Relaxed structures: LiBa4Ta3O12

In LiBa4Ta3O12, every Ta atom was replaced by Nb or Bi. Each began in the structure of LiBa4Ta3O12, and the atoms and the lattice relaxed within its symmetry.

LiBa4Ta3O12 (Im-3m), relaxed in PBEsol (VASP):
{"group": "Im-3m", "cell": {"a": 8.171}, "sites": [["Ba", "8c", 0.25, 0.25, 0.25], ["Li", "2a", 0, 0, 0], ["O", "12d", 0, 0.25, 0.5], ["O", "12e", 0, 0, 0.2654], ["Ta", "6b", 0, 0, 0.5]]}

LiBa4Nb3O12 (Im-3m), unstable to distortion according to a learned potential, relaxed in PBEsol (VASP):
{"group": "Im-3m", "cell": {"a": 8.165}, "sites": [["Ba", "8c", 0.25, 0.25, 0.25], ["Li", "2a", 0, 0, 0], ["Nb", "6b", 0, 0, 0.5], ["O", "12d", 0, 0.25, 0.5], ["O", "12e", 0, 0, 0.2664]]}

LiBa4Nb3O12 (Im-3m), unstable to distortion according to a learned potential, relaxed in r2SCAN (VASP):
{"group": "Im-3m", "cell": {"a": 8.222}, "sites": [["Ba", "8c", 0.25, 0.25, 0.25], ["Li", "2a", 0, 0, 0], ["Nb", "6b", 0, 0, 0.5], ["O", "12d", 0, 0.25, 0.5], ["O", "12e", 0, 0, 0.2679]]}

LiBa4Bi3O12 (Im-3m), held on the lattice of LiBa4Ta3O12, relaxed in HSE06 (VASP):
{"group": "Im-3m", "cell": {"a": 8.205}, "sites": [["Ba", "8c", 0.25, 0.25, 0.25], ["Bi", "6b", 0, 0, 0.5], ["Li", "2a", 0, 0, 0], ["O", "12d", 0, 0.25, 0.5], ["O", "12e", 0, 0, 0.2582]]}

LiBa4Bi3O12 (Im-3m), held on the lattice of LiBa4Ta3O12, relaxed in PBEsol (VASP):
{"group": "Im-3m", "cell": {"a": 8.171}, "sites": [["Ba", "8c", 0.25, 0.25, 0.25], ["Bi", "6b", 0, 0, 0.5], ["Li", "2a", 0, 0, 0], ["O", "12d", 0, 0.25, 0.5], ["O", "12e", 0, 0, 0.2545]]}

LiBa4Bi3O12 (Im-3m), held on the lattice of LiBa4Ta3O12, relaxed in r2SCAN (VASP):
{"group": "Im-3m", "cell": {"a": 8.221}, "sites": [["Ba", "8c", 0.25, 0.25, 0.25], ["Bi", "6b", 0, 0, 0.5], ["Li", "2a", 0, 0, 0], ["O", "12d", 0, 0.25, 0.5], ["O", "12e", 0, 0, 0.2562]]}
